Relaxed structures: Ta3VO10

One point defect at a time was put into Ta3VO10: O vacancy (site 5 of 6); Ta vacancy (site 3 of 3). The perfect cell has 28 atoms. Its lattice was held, and the atoms relaxed.

A neutral O vacancy (site 5 of 6) in Ta3VO10 (Amm2), 28-atom cell, spin-polarized, relaxed in PBE (Quantum ESPRESSO):
27
Lattice="0 -7.0712 0 7.093 0 0 0 0 9.359" pbc="T T T"
O 3.547 -3.536 0.311
O 1.999 0 1.308
O 5.094 0 1.308
Ta 0 0 1.623
O 1.667 -3.536 1.996
O 5.426 -3.536 1.996
V 3.547 -3.536 2.113
Ta 3.547 0 2.31
O 0 -5.561 2.705
O 0 -1.51 2.705
Ta 0 -3.536 2.808
O 3.547 -5.27 2.969
O 3.547 -1.801 2.969
O 0 -3.536 4.695
O 1.754 0 6.366
O 5.339 0 6.366
Ta 0 -3.536 6.579
O 1.988 -3.536 6.705
O 5.105 -3.536 6.705
V 3.547 0 6.998
Ta 0 0 7.205
O 0 -5.147 7.498
O 0 -1.925 7.498
O 3.547 -5.548 7.847
Ta 3.547 -3.536 7.757
O 3.547 -1.523 7.847
O 0 0 9.079

A neutral Ta vacancy (site 3 of 3) in Ta3VO10 (Amm2), 28-atom cell, spin-polarized, relaxed in PBE (Quantum ESPRESSO):
27
Lattice="0 -7.0712 0 7.093 0 0 0 0 9.359" pbc="T T T"
O 0 0 0.083
O 1.563 -3.536 1.713
O 5.53 -3.536 1.713
V 3.547 -3.536 1.826
Ta 0 0 1.976
O 1.99 0 2.083
O 5.103 0 2.083
Ta 0 -3.536 2.729
O 3.547 -4.912 2.778
O 3.547 -2.159 2.778
O 0 -5.498 2.964
O 0 -1.573 2.964
O 0 -3.536 4.649
O 3.547 0 4.801
V 3.547 0 6.389
Ta 0 -3.536 6.534
O 1.945 -3.536 6.489
O 5.148 -3.536 6.489
O 1.61 0 6.576
O 5.483 0 6.576
O 3.547 -5.482 7.24
O 3.547 -1.589 7.24
Ta 3.547 -3.536 7.47
Ta 0 0 7.526
O 0 -5.097 7.583
O 0 -1.974 7.583
O 3.547 -3.536 9.344
